Relaxed structures: LaInO3

Films of LaInO3 with (001) faces were cut to different thicknesses. Each has the bulk's composition, and bare surfaces. The in-plane lattice was held at the bulk's, and all atoms relaxed.

The (001) surface of LaInO3 (Pnma), 5.8 Å film, relaxed in PBE (VASP):
20
Lattice="6.0109 0 0 0 8.3461 0 0 0 18.1305" pbc="T T F"
O 1.264 0.212 6.762
O 1.264 3.961 6.762
La 5.897 2.087 7.278
La 0.254 6.26 7.457
O 4.907 4.317 7.945
O 4.907 8.202 7.945
In 2.829 0.066 8.072
In 2.829 4.107 8.072
O 2.498 6.26 8.309
O 3.406 2.087 8.584
O 0.401 2.087 9.547
O 5.504 6.26 9.822
In 5.834 0.066 10.059
In 5.834 4.107 10.059
O 1.902 4.317 10.186
O 1.902 8.202 10.186
La 3.259 6.26 10.673
La 2.892 2.087 10.853
O 4.269 0.212 11.369
O 4.269 3.961 11.369

The (001) surface of LaInO3 (Pnma), 8.7 Å film, relaxed in PBE (VASP):
30
Lattice="6.0109 0 0 0 8.3461 0 0 0 21.0153" pbc="T T F"
O 0.965 0.204 6.772
O 0.965 3.969 6.772
O 2.733 6.26 7.172
La 5.913 2.087 7.516
La 0.344 6.26 7.552
In 2.883 0 7.672
In 2.883 4.173 7.672
O 3.468 2.087 7.864
O 4.78 4.714 8.69
O 4.78 7.805 8.69
O 1.851 4.631 9.535
O 1.851 7.888 9.535
O 0.359 2.087 9.812
La 3.378 6.26 10.276
In 0 0 10.508
In 0 4.173 10.508
La 2.633 2.087 10.739
O 5.652 6.26 11.203
O 4.16 0.458 11.48
O 4.16 3.715 11.48
O 1.231 0.541 12.326
O 1.231 3.632 12.326
O 2.543 6.26 13.151
In 3.128 0 13.343
In 3.128 4.173 13.343
La 5.667 2.087 13.463
La 0.097 6.26 13.5
O 3.278 2.087 13.843
O 5.046 4.377 14.244
O 5.046 8.142 14.244

The (001) surface of LaInO3 (Pnma), 11.5 Å film, relaxed in PBE (VASP):
40
Lattice="6.0109 0 0 0 8.3461 0 0 0 23.9001" pbc="T T F"
O 0.96 0.191 6.782
O 0.96 3.982 6.782
O 2.709 6.26 7.139
La 5.903 2.087 7.509
La 0.309 6.26 7.506
In 2.883 4.192 7.688
In 2.883 8.327 7.688
O 3.449 2.087 7.896
O 4.797 4.697 8.691
O 4.797 7.822 8.691
O 1.928 4.557 9.586
O 1.928 7.963 9.586
O 0.34 2.087 9.781
La 3.368 6.26 10.391
In 0.002 4.177 10.488
In 0.002 8.343 10.488
La 2.68 2.087 10.631
O 5.718 6.26 11.174
O 4.241 0.587 11.633
O 4.241 3.586 11.633
O 1.236 0.587 12.268
O 1.236 3.586 12.268
O 2.712 6.26 12.726
La 5.686 2.087 13.269
In 3.008 4.177 13.412
In 3.008 8.343 13.412
La 0.363 6.26 13.509
O 3.345 2.087 14.119
O 4.934 4.557 14.314
O 4.934 7.963 14.314
O 1.792 4.697 15.209
O 1.792 7.822 15.209
O 0.443 2.087 16.004
In 5.888 4.192 16.212
In 5.888 8.327 16.212
La 2.897 2.087 16.391
La 3.315 6.26 16.394
O 5.714 6.26 16.761
O 3.965 0.191 17.118
O 3.965 3.982 17.118
